Trigonal CoAu3 from first principles

This crystal was built from CoPt3 (R-3m) by replacing Pt by Au.

Our DFT code relaxed the cell in r2SCAN, with our DFT code's soft PAW datasets, plane waves to 500 eV, Gaussian smearing of 0.1 eV. A copy was also relaxed with the hybrid HSE06 (our DFT code) and PBEsol (our DFT code).

Computing times, on virtual CPUs of a shared AMD EPYC server
Method | k-points | One run
r2SCAN (our DFT code) | 16×16×16 | 2.4 min on 2 CPUs
PBEsol (our DFT code) | 16×16×16 | 2.2 min on 1 CPU
OFR2 (VASP) | 16×16×16 | not given
r2SCAN (our DFT code, second run) | 16×16×16 | 1.8 min on 2 CPUs
HSE06 (our DFT code) | 13×13×13 | 96 s on 16 CPUs
PBEsol+DMFT (w2dynamics) | 14×14×14 | not given
One run is the wall time to compute the 4-atom cell from scratch, at fixed geometry with those k-points, plus any analysis of its bands, orbitals and charges, which differs between methods. DMFT's k-points and times are for primitive cells, which can have fewer atoms, and one run covers its bands and all the iterations of its loop.

A machine-learned potential finds that this structure, once disturbed, distorts and gains at least 14 meV per atom. r2SCAN tends to overstate a metal's moments. HSE06 tends to make a metal's bands too wide and its moments too large, so a GGA is often nearer to measurement. Bulk CoAu3 was computed with parallel spins. At its relaxed geometry under PBEsol, the lower of two antiparallel starts ends within 15 meV per magnetic atom, so the true order is left open.

The crystal is trigonal (R-3m). Its primitive cell in JSON:
{"lattice_angstrom": [[-1.4202, 2.4598, 0.0], [1.4202, 2.4598, 0.0], [1.4202, -0.8199, -9.307]], "species": ["Co", "Au", "Au", "Au"], "fractional": [[0.0, 0.0, 0.0], [0.0, 0.5, 0.5], [0.486, 0.257, 0.229], [0.514, 0.743, 0.771]]}

Property | r2SCAN | HSE06 | PBEsol
Formation energy (eV/atom) | 0.138 | −0.022 | 0.173
Spin moment per atom (μB) | 0.52 | 0.49 | 0.45
Volume per atom (Å³) | 16.26 | 16.60 | 15.62
Bulk modulus (GPa) | n/a | n/a | 177

It has no band gap in r2SCAN. It has none in HSE06 either. Dynamical mean-field theory (PBEsol+DMFT in w2dynamics; U = 7.3 eV and J = 0.88 eV on Co d) describes the paramagnet at 600 K. Such results depend on U and J. The paramagnet is a bad metal, in which d electrons of Co scatter too strongly to form quasiparticles, so it has no mass enhancement. It has unscreened d moments of up to 1.8 μB.

At 0 K, r2SCAN finds no imaginary vibration at the zone centre, though the machine-learned potential PET-OMat-S finds it unstable, with imaginary vibration in a supercell of 64 atoms (down to 69i cm⁻¹). In r2SCAN it is unstable against its elements.